Monoclinic In2PAs from first principles

The starting structure is that of InP (F-43m), with 1/2 of the P replaced by As in one ordered arrangement.

Method
Structure relaxed by PBE in our DFT code. Also run on that structure: the hybrid HSE06 (VASP) and MS2 (GPAW). Relaxed separately: the machine-learned potential PET-MAD-S 1.6.

Computing times, on virtual CPUs of a shared Intel Xeon (Granite Rapids) server
Method | k-points | One run
PBE (our DFT code) | 4×4×4 | 3.1 min on 1 CPU
MS2 (GPAW) | 4×4×4 | not given
HSE06 (VASP) | 2×2×2 | not given
PET-MAD-S 1.6 | n/a | under 1 s on 1 CPU
One run is the wall time to compute the 12-atom cell from scratch, at fixed geometry with those k-points, plus any analysis of its bands, orbitals and charges, which differs between methods.

The formation energy's elemental references include orthorhombic P.

Structure
Monoclinic, C2 (No. 5), with a = 6.072 Å, b = 18.222 Å, c = 6.073 Å, β = 90.0°
P 2a (0, 0.0005, 0), 2b (0, 0.5015, 1/2), 2a (0, 0.6645, 0)
As 2a (0, 0.3348, 0), 2b (0, 0.8337, 1/2), 2b (0, 0.1649, 1/2)
In 4c (0.255, 0.2480, 0.244), 4c (0.246, 0.5814, 0.245), 4c (0.250, 0.4205, 0.747)

Properties
Property | Method and value
Band gap (eV) | PBE gives 0.00, HSE06 gives 0.67, MS2 gives 0.28
Formation energy (eV/atom) | PBE gives −0.236, PET-MAD-S 1.6 gives −0.374
Volume per atom (Å³) | PBE gives 28.00, PET-MAD-S 1.6 gives 27.04
Bulk modulus (GPa) | PBE gives 54, PET-MAD-S 1.6 gives 60
Highest TO phonon at Γ (cm⁻¹) | PBE gives 300, PET-MAD-S 1.6 gives 309

It has no band gap in PBE.

Experiment
A sample of this composition has been made, with a cell that fits F-43m (quoted by Kekelidze et al., 2022).

Stability
At 0 K, PBE finds no imaginary vibration at the zone centre.